Relaxed structures: SrCa3Mg4

The amount of Zr in SrCa3Mg4 was varied, by putting it in place of one Ca atom (site 1 of 3) in cells of 32 and 16 atoms. In each cell the atoms and the lattice relaxed.

SrCa3Mg4 (P4/mmm), relaxed in r2SCAN (VASP):
{"group": "P4/mmm", "cell": {"a": 5.683, "c": 8.105}, "sites": [["Ca", "1b", 0, 0, 0.5], ["Ca", "1c", 0.5, 0.5, 0], ["Ca", "1d", 0.5, 0.5, 0.5], ["Mg", "4i", 0, 0.5, 0.2622], ["Sr", "1a", 0, 0, 0]]}

SrCa3Mg4 (P4/mmm), relaxed in LAK (VASP):
{"group": "P4/mmm", "cell": {"a": 5.659, "c": 8.13}, "sites": [["Ca", "1b", 0, 0, 0.5], ["Ca", "1c", 0.5, 0.5, 0], ["Ca", "1d", 0.5, 0.5, 0.5], ["Mg", "4i", 0, 0.5, 0.2622], ["Sr", "1a", 0, 0, 0]]}

Zr substituting for Ca (site 1 of 3) in SrCa3Mg4 (P4/mmm), 8.33% Zr, relaxed in r2SCAN (VASP):
{"group": "I4/mmm", "cell": {"a": 11.287, "c": 16.06}, "sites": [["Ca", "2b", 0, 0, 0.5], ["Ca", "4c", 0, 0.5, 0], ["Ca", "8f", 0.25, 0.25, 0.25], ["Ca", "8h", 0.2482, 0.2482, 0], ["Mg", "16n", 0, 0.2332, 0.1118], ["Mg", "16n", 0, 0.2473, 0.3826], ["Sr", "4d", 0, 0.5, 0.25], ["Sr", "4e", 0, 0, 0.2496], ["Zr", "2a", 0, 0, 0]]}

Zr substituting for Ca (site 1 of 3) in SrCa3Mg4 (P4/mmm), 8.33% Zr, relaxed in PBEsol (VASP):
{"group": "I4/mmm", "cell": {"a": 11.156, "c": 15.832}, "sites": [["Ca", "2b", 0, 0, 0.5], ["Ca", "4c", 0, 0.5, 0], ["Ca", "8f", 0.25, 0.25, 0.25], ["Ca", "8h", 0.2482, 0.2482, 0], ["Mg", "16n", 0, 0.2343, 0.1129], ["Mg", "16n", 0, 0.2477, 0.3817], ["Sr", "4d", 0, 0.5, 0.25], ["Sr", "4e", 0, 0, 0.2497], ["Zr", "2a", 0, 0, 0]]}

Zr substituting for Ca (site 1 of 3) in SrCa3Mg4 (P4/mmm), 16.7% Zr, relaxed in r2SCAN (VASP):
{"group": "I4/mmm", "cell": {"a": 7.87, "c": 16.165}, "sites": [["Ca", "2b", 0, 0, 0.5], ["Ca", "4c", 0, 0.5, 0], ["Ca", "4d", 0, 0.5, 0.25], ["Mg", "16m", 0.226, 0.226, 0.1132], ["Sr", "4e", 0, 0, 0.2627], ["Zr", "2a", 0, 0, 0]]}

Zr substituting for Ca (site 1 of 3) in SrCa3Mg4 (P4/mmm), 16.7% Zr, relaxed in PBEsol (VASP):
{"group": "I4/mmm", "cell": {"a": 7.753, "c": 16.051}, "sites": [["Ca", "2b", 0, 0, 0.5], ["Ca", "4c", 0, 0.5, 0], ["Ca", "4d", 0, 0.5, 0.25], ["Mg", "16m", 0.2265, 0.2265, 0.1143], ["Sr", "4e", 0, 0, 0.263], ["Zr", "2a", 0, 0, 0]]}

Zr substituting for Ca (site 1 of 3) in SrCa3Mg4 (P4/mmm), 16.7% Zr, relaxed in LAK (VASP):
{"group": "I4/mmm", "cell": {"a": 7.892, "c": 16.125}, "sites": [["Ca", "2b", 0, 0, 0.5], ["Ca", "4c", 0, 0.5, 0], ["Ca", "4d", 0, 0.5, 0.25], ["Mg", "16m", 0.2287, 0.2287, 0.1135], ["Sr", "4e", 0, 0, 0.2609], ["Zr", "2a", 0, 0, 0]]}
